Relaxed structures: TaSe2

In TaSe2, one Se atom in 24 (site 1 of 4) was replaced by C or Sn. All runs used one cell of 36 atoms, in which the atoms and the lattice relaxed.

C substituting for Se (site 1 of 4) in TaSe2 (P63mc), 1 in 24, relaxed in r2SCAN+D3(BJ):
{"group": "P31m", "cell": {"a": 5.973, "c": 25.511}, "sites": [["C", "1a", 0, 0, 0.9817], ["Se", "1a", 0, 0, 0.0639], ["Se", "1a", 0, 0, 0.4325], ["Se", "1a", 0, 0, 0.5626], ["Se", "2b", "1/3", "2/3", 0.0625], ["Se", "2b", "1/3", "2/3", 0.4325], ["Se", "2b", "1/3", "2/3", 0.5625], ["Se", "2b", "1/3", "2/3", 0.9312], ["Se", "3c", 0, 0.3322, 0.8145], ["Se", "3c", 0, 0.3332, 0.6844], ["Se", "3c", 0, 0.6676, 0.3133], ["Se", "3c", 0, 0.6681, 0.1833], ["Ta", "3c", 0, 0.3334, 0.4974], ["Ta", "3c", 0, 0.3356, 0.2485], ["Ta", "3c", 0, 0.6571, 0.9964], ["Ta", "3c", 0, 0.6661, 0.7493]]}

C substituting for Se (site 1 of 4) in TaSe2 (P63mc), 1 in 24, relaxed in rVV10:
{"group": "P31m", "cell": {"a": 6.056, "c": 25.679}, "sites": [["C", "1a", 0, 0, 0.9799], ["Se", "1a", 0, 0, 0.0655], ["Se", "1a", 0, 0, 0.4317], ["Se", "1a", 0, 0, 0.5635], ["Se", "2b", "1/3", "2/3", 0.0629], ["Se", "2b", "1/3", "2/3", 0.4317], ["Se", "2b", "1/3", "2/3", 0.5635], ["Se", "2b", "1/3", "2/3", 0.9301], ["Se", "3c", 0, 0.3319, 0.8158], ["Se", "3c", 0, 0.3332, 0.6839], ["Se", "3c", 0, 0.6671, 0.314], ["Se", "3c", 0, 0.6679, 0.1822], ["Ta", "3c", 0, 0.3334, 0.4974], ["Ta", "3c", 0, 0.3346, 0.2483], ["Ta", "3c", 0, 0.66, 0.996], ["Ta", "3c", 0, 0.6659, 0.7497]]}

Sn substituting for Se (site 1 of 4) in TaSe2 (P63mc), 1 in 24, relaxed in r2SCAN+D3(BJ):
{"group": "P31m", "cell": {"a": 5.946, "c": 25.349}, "sites": [["Se", "1a", 0, 0, 0.0576], ["Se", "1a", 0, 0, 0.435], ["Se", "1a", 0, 0, 0.5662], ["Se", "2b", "1/3", "2/3", 0.0635], ["Se", "2b", "1/3", "2/3", 0.4351], ["Se", "2b", "1/3", "2/3", 0.5663], ["Se", "2b", "1/3", "2/3", 0.9301], ["Se", "3c", 0, 0.3247, 0.8194], ["Se", "3c", 0, 0.3294, 0.6882], ["Se", "3c", 0, 0.6671, 0.3154], ["Se", "3c", 0, 0.6676, 0.1842], ["Sn", "1a", 0, 0, 0.9052], ["Ta", "3c", 0, 0.3333, 0.5005], ["Ta", "3c", 0, 0.3344, 0.25], ["Ta", "3c", 0, 0.6573, 0.997], ["Ta", "3c", 0, 0.661, 0.7535]]}

Sn substituting for Se (site 1 of 4) in TaSe2 (P63mc), 1 in 24, relaxed in rVV10:
{"group": "P31m", "cell": {"a": 6.036, "c": 25.681}, "sites": [["Se", "1a", 0, 0, 0.0603], ["Se", "1a", 0, 0, 0.4338], ["Se", "1a", 0, 0, 0.5658], ["Se", "2b", "1/3", "2/3", 0.0663], ["Se", "2b", "1/3", "2/3", 0.4338], ["Se", "2b", "1/3", "2/3", 0.5659], ["Se", "2b", "1/3", "2/3", 0.9315], ["Se", "3c", 0, 0.3268, 0.8174], ["Se", "3c", 0, 0.3301, 0.6854], ["Se", "3c", 0, 0.6669, 0.3166], ["Se", "3c", 0, 0.6674, 0.1846], ["Sn", "1a", 0, 0, 0.9085], ["Ta", "3c", 0, 0.3333, 0.4997], ["Ta", "3c", 0, 0.3339, 0.2508], ["Ta", "3c", 0, 0.6562, 0.9993], ["Ta", "3c", 0, 0.6626, 0.7513]]}
